Crystal record: Fe2AsBr (P-6m2)

The starting structure is that of FeSe (P6_3/mmc), with Se replaced by equal parts of As and Br in one ordered arrangement.

Method
PBEsol: plane-wave DFT (GPAW), gave the structure

Computing times, on virtual CPUs of a shared server
Method | k-points | One run
PBEsol (GPAW) | 12×12×7 | 71 s on 2 CPUs
revTPSS (VASP) | 12×12×7 | not given
One run is the wall time to compute the 4-atom cell from scratch, at fixed geometry with those k-points, plus any analysis of its bands, orbitals and charges, which differs between methods.

A machine-learned potential finds that this structure, once disturbed, distorts and gains at least 6 meV per atom. The density of states is a broadened average over interpolated bands, and can be 20% or more from the value at the Fermi level itself. The formation energy's elemental references include the Br2 molecule. The spins were started parallel.

Properties
Property | PBEsol
Formation energy (eV/atom) | 0.091
Spin moment per atom (μB) | 0.95
Volume per atom (Å³) | 16.59
Density of states within 0.4 eV of E_F (states/eV per atom) | 1.00

It has no band gap in PBEsol, and the states at the Fermi level are mainly Fe d.

Stability
In PBEsol an antiparallel order lies 133 meV per Fe atom lower.

Structure
The crystal is hexagonal (P-6m2). Its primitive cell in extended XYZ format, in Å:
4
Lattice="3.617 0 0 -1.8085 3.1324 0 0 0 5.8576" pbc="T T T"
Fe 0 0 4.727
Fe 0 0 1.131
As 0 2.088 0
Br 1.808 1.044 2.929